Relaxed structures: PtCu

In PtCu, every Pt atom was replaced by Al, Rh or Ir. Each began in the structure of PtCu, and the atoms and the lattice relaxed within its symmetry.

RhCu (Pmmn), relaxed in PBEsol:
{"group": "Pmmn", "origin": 2, "cell": {"a": 2.65, "b": 3.669, "c": 5.195}, "sites": [["Cu", "2a", 0.25, 0.25, 0.1148], ["Rh", "2a", 0.25, 0.25, 0.6201]]}

RhCu (Pmmn), relaxed in r2SCAN:
{"group": "Pmmn", "origin": 2, "cell": {"a": 2.664, "b": 3.684, "c": 5.22}, "sites": [["Cu", "2a", 0.25, 0.25, 0.1141], ["Rh", "2a", 0.25, 0.25, 0.6199]]}

IrCu (Pmmn), relaxed in r2SCAN:
{"group": "Pmmn", "origin": 2, "cell": {"a": 2.692, "b": 3.76, "c": 5.211}, "sites": [["Cu", "2a", 0.25, 0.25, 0.1092], ["Ir", "2a", 0.25, 0.25, 0.6117]]}

AlCu (Pmmn), held on the lattice of PtCu, relaxed in PBEsol:
{"group": "Pmmn", "origin": 2, "cell": {"a": 2.688, "b": 3.761, "c": 5.292}, "sites": [["Al", "2a", 0.25, 0.25, 0.6503], ["Cu", "2a", 0.25, 0.25, 0.133]]}

AlCu (Pmmn), held on the lattice of PtCu, relaxed in r2SCAN:
{"group": "Pmmn", "origin": 2, "cell": {"a": 2.704, "b": 3.791, "c": 5.302}, "sites": [["Al", "2a", 0.25, 0.25, 0.6486], ["Cu", "2a", 0.25, 0.25, 0.1336]]}
